Hexagonal Er5Co3B from first principles

The starting structure is that of Ce5Ge3C (P63/mcm), with Ce replaced by Er, Ge replaced by Co, and C replaced by B.

VASP relaxed the atoms and the lattice in PBE, with PBE PAW potentials (B, Co, Er_3), a 520 eV cutoff, Gaussian smearing of 0.1 eV and 4×4×4 k-points along the computed cell's own vectors. The spins are collinear and spin–orbit coupling is left out, so no moment has an orbital part. An atom's moment is the part within a sphere round it, so the atoms' moments needn't add up to the cell's. In a test, such moments on V to Ni lay typically 0.2 to 0.4 μB from measured ordered moments. In a test, a search of spin orders like the one below ended with antiparallel spins for three in four known antiferromagnets, and with parallel ones for seven in eight ferromagnets.

Computing times, on virtual CPUs of a shared Intel Xeon server
Method | k-points | Work | Runs | Total CPU time
PBE (VASP) | 4×4×4 | 1 cell of 18 atoms, relaxed | 6 | 7.2 h
A total includes any relaxation, mostly from another method's geometry, and further runs for band edges, spin states, other properties or references, whose cells and meshes can differ.

A machine-learned potential finds that the relaxed structure, once disturbed, distorts and gains about 30 meV per atom or more. The 4f electrons of Er are frozen in the core, as in Er³⁺, so no computed moment includes theirs. By Hund's rules the free ion has 9 μB, from spin and orbit together, and a crystal's field can lower that. The PBE formation energy is against the pure elements, each relaxed by the same method, and has no fitted corrections. In a test on known compounds, such values lay typically 0.05 eV per atom from measured enthalpies, and over 0.18 in one case of ten. It doesn't show whether the crystal is stable against other compounds.

The crystal is hexagonal (P63/mcm). Its 18-atom cell in fractional coordinates:
a, b, c = 8.057, 8.057, 6.316 Å; α, β, γ = 90°, 90°, 120°
B 0 0 0
B 0 0 0.5
Co 0.412 0.412 0.75
Co 0.588 0 0.75
Co 0 0.588 0.75
Co 0.588 0.588 0.25
Co 0.412 0 0.25
Co 0 0.412 0.25
Er 0.6667 0.3333 0
Er 0.3333 0.6667 0
Er 0.3333 0.6667 0.5
Er 0.6667 0.3333 0.5
Er 0.7522 0.7522 0.75
Er 0.2478 0 0.75
Er 0 0.2478 0.75
Er 0.2478 0.2478 0.25
Er 0.7522 0 0.25
Er 0 0.7522 0.25

Spin moments in μB, without the 4f electrons of Er, in the same order of atoms:
PBE: 0.12 0.12 0.55 0.55 0.55 0.55 0.55 0.55 −0.13 −0.13 −0.13 −0.13 −0.05 −0.05 −0.05 −0.05 −0.05 −0.05

Property | Method and value
Net spin moment of the 18-atom cell, without the 4f electrons of Er | PBE gives 2.71 μB
Formation energy | PBE gives −0.028 eV/atom
Volume | PBE gives 19.72 Å³ per atom

In PBE the state given has parallel spins, and no gap or one of under 0.1 eV. Its spins started with sizes of 2.5 μB on Co. The crystal was first relaxed from a start with parallel spins, and two other patterns of signs were then tried at that geometry. The first state is the one given. The nearest other had antiparallel spins that don't cancel, with a net moment of 0.91 μB for this cell, and lay within 1 meV per atom of Co of it, above or below. So small a difference leaves the true order open. The relaxation kept the symmetry of the atoms and their starting spins. Any distortions of under 0.02 Å were then averaged out.